Relaxed structures: AlInN2

One point defect at a time was put into AlInN2: Al-on-In antisite; N vacancy (next to 1 Al and 3 In). The perfect cell has 28 atoms. Its lattice was held, and the atoms relaxed.

A neutral Al-on-In antisite in AlInN2 (R3m), 28-atom cell, relaxed in PBEsol (VASP):
{"group": "R3", "cell": {"a": 8.734, "c": 16.393}, "sites": [["Al", "3a", 0, 0, 0.0698], ["Al", "3a", 0, 0, 0.573], ["Al", "9b", 0.0485, 0.2359, 0.2365], ["Al", "9b", 0.1463, 0.7137, 0.5747], ["In", "9b", 0.0506, 0.243, 0.7388], ["In", "9b", 0.1418, 0.7182, 0.0727], ["N", "3a", 0, 0, 0.1917], ["N", "3a", 0, 0, 0.6873], ["N", "9b", 0.0477, 0.2388, 0.8721], ["N", "9b", 0.051, 0.237, 0.3511], ["N", "9b", 0.1401, 0.7112, 0.2065], ["N", "9b", 0.1609, 0.7096, 0.6904]]}

A neutral N vacancy (next to 1 Al and 3 In) in AlInN2 (R3m), 28-atom cell, relaxed in PBEsol (VASP):
{"group": "R3", "cell": {"a": 8.734, "c": 16.393}, "sites": [["Al", "3a", 0, 0, 0.1301], ["Al", "9b", 0.0467, 0.2389, 0.8105], ["Al", "9b", 0.1454, 0.7166, 0.1445], ["In", "3a", 0, 0, 0.6454], ["In", "9b", 0.0426, 0.2152, 0.31], ["In", "9b", 0.1461, 0.721, 0.6424], ["N", "3a", 0, 0, 0.7788], ["N", "9b", 0.0494, 0.2383, 0.4446], ["N", "9b", 0.0553, 0.2473, 0.9246], ["N", "9b", 0.1443, 0.7138, 0.7775], ["N", "9b", 0.1454, 0.7228, 0.2586]]}
